Computed properties of Ag6AsPTe6 (R3)

Ag6AsPTe6 was built from Ag3AsSe3 (R3c) by replacing Se by Te, then replacing 50% of the As by P in an ordered pattern.

Method
The geometry is from PBE (our DFT code, 420 eV cutoff) under symmetry constraints. Single-point runs followed with the hybrid HSE06@PBE (GPAW). Values from the machine-learned potential MACE-MPA-0 follow a separate relaxation.

Computing times, on virtual CPUs of a shared Intel Xeon (Granite Rapids) server
Method | k-points | One run
PBE (our DFT code) | 4×4×4 | 4.8 min on 1 CPU
r2SCAN+D3(BJ) (VASP) | 4×4×4 | not given
HSE06@PBE (GPAW) | 2×2×2 | not given
MACE-MPA-0 | n/a | under 1 s on 1 CPU
One run is the wall time to compute the 14-atom cell from scratch, at fixed geometry with those k-points, plus any analysis of its bands, orbitals and charges, which differs between methods.

A machine-learned potential finds that this structure, once disturbed, distorts and gains at least 10 meV per atom. The HSE06@PBE k-mesh misses a band edge, which was reached by a step of 0.23 eV along the PBE bands. Spin-orbit coupling is left out of the properties listed below, though the crystal holds Te. The formation energy's elemental references include orthorhombic P. A review of the runs doubts the band gap from PBE (our DFT code), PBE (GPAW) and HSE06@PBE (GPAW), as the k-points may have missed a band edge, or a crossing of bands.

Structure
data_Ag6AsPTe6
_symmetry_space_group_name_H-M 'R3'
_symmetry_Int_Tables_number 146
_cell_length_a 12.39
_cell_length_b 12.39
_cell_length_c 8.983
_cell_angle_alpha 90
_cell_angle_beta 90
_cell_angle_gamma 120
loop_
_atom_site_label
_atom_site_fract_x
_atom_site_fract_y
_atom_site_fract_z
P1 0 0 0.475
As1 0 0 0.99
Te1 0.5542 0.1135 0.1828
Te2 0.2107 0.1105 0.3411
Ag1 0.3057 0.0189 0.0893
Ag2 0.3049 0.3615 0.2544

Properties
Property | Method and value
Band gap (eV) | PBE gives 0.53, HSE06@PBE gives 0.99
Formation energy (eV/atom) | PBE gives 0.010, MACE-MPA-0 gives 0.000
Volume per atom (Å³) | PBE gives 28.43, MACE-MPA-0 gives 28.77
Harmonic-mean hole mass (m_e) | PBE gives 0.99

In VASP, PBE gives a harmonic-mean hole mass of 1.11 m_e. r2SCAN+D3(BJ) in the program VASP disagrees on the harmonic-mean hole mass, giving 0.73 m_e.

Stability
At 0 K, PBE finds a vibration that is very soft or unstable.